Relaxed structures: SnCSi

Films of SnCSi with (11-20) faces were cut to different thicknesses. Each has the bulk's composition, and bare surfaces. Indices refer to the conventional cell of the ordered crystal (P3m1). The in-plane lattice was held at the bulk's, and all atoms relaxed.

SnCSi (P3m1), relaxed in r2SCAN+rVV10 (VASP):
{"group": "P3m1", "cell": {"a": 3.647, "c": 9.008}, "sites": [["C", "1a", 0, 0, 0.4826], ["C", "1b", "1/3", "2/3", 0.1609], ["Si", "1b", "1/3", "2/3", 0.9508], ["Si", "1c", "2/3", "1/3", 0.8519], ["Sn", "1a", 0, 0, 0.2404], ["Sn", "1c", "2/3", "1/3", 0.5635]]}

The (11-20) surface of SnCSi (P3m1), 3.6 Å film, relaxed in PBEsol (VASP):
12
Lattice="8.9988 0 0 0 6.3092 0 0 0 14.8189" pbc="T T F"
Si 1.388 5.531 6.005
C 4.714 3.242 6.647
C 7.776 1.191 6.667
Sn 6.707 2.911 7.126
Sn 3.661 4.999 7.075
Si 0.501 1.053 7.162
Sn 3.661 1.845 7.743
Si 0.501 4.208 7.657
Sn 6.707 6.066 7.692
C 4.714 0.087 8.172
C 7.776 4.345 8.152
Si 1.388 2.377 8.813

The (11-20) surface of SnCSi (P3m1), 3.6 Å film, relaxed in r2SCAN+rVV10 (VASP):
12
Lattice="9.007 0 0 0 6.3164 0 0 0 14.8189" pbc="T T F"
Si 1.375 5.505 6.027
C 7.783 1.192 6.646
C 4.716 3.251 6.621
Sn 3.681 5.03 7.046
Si 0.494 1.046 7.131
Sn 6.72 2.927 7.106
Si 0.494 4.204 7.688
Sn 6.72 6.085 7.713
Sn 3.681 1.872 7.773
C 4.716 0.092 8.198
C 7.783 4.35 8.173
Si 1.375 2.346 8.792

The (11-20) surface of SnCSi (P3m1), 5.5 Å film, relaxed in PBEsol (VASP):
18
Lattice="8.9988 0 0 0 6.3092 0 0 0 16.6377" pbc="T T F"
Si 1.206 5.034 6.023
Sn 6.962 3.219 6.617
Sn 3.896 5.069 6.612
Si 0.323 0.811 6.701
C 7.573 1.167 6.651
C 4.95 3.364 7.609
Sn 6.736 0.063 8.319
Sn 3.6 1.792 8.319
Si 1.176 2.294 8.319
C 7.756 4.406 8.319
Si 0.602 4.623 8.319
C 4.552 6.276 8.319
C 4.95 3.364 9.029
Si 0.323 0.811 9.937
C 7.573 1.167 9.987
Sn 6.962 3.219 10.021
Sn 3.896 5.069 10.026
Si 1.206 5.034 10.615

The (11-20) surface of SnCSi (P3m1), 7.3 Å film, relaxed in PBEsol (VASP):
24
Lattice="8.9988 0 0 0 6.3092 0 0 0 18.4566" pbc="T T F"
Si 1.179 5.059 6.014
C 7.653 1.139 6.61
C 4.708 3.237 6.56
Si 0.419 0.833 6.72
Sn 6.788 3.067 6.811
Sn 3.704 5.085 6.834
Si 0.512 4.373 8.233
Sn 6.842 0.033 8.261
C 4.672 0.054 8.298
Sn 3.973 2.126 8.262
Si 1.407 2.222 8.276
C 7.636 4.318 8.363
C 7.636 1.163 10.094
Si 0.512 1.218 10.224
C 4.672 3.208 10.159
Sn 6.842 3.188 10.196
Sn 3.973 5.281 10.194
Si 1.407 5.377 10.181
Sn 3.704 1.931 11.622
Sn 6.788 6.221 11.645
Si 0.419 3.988 11.737
C 7.653 4.294 11.847
C 4.708 0.083 11.897
Si 1.179 1.904 12.443
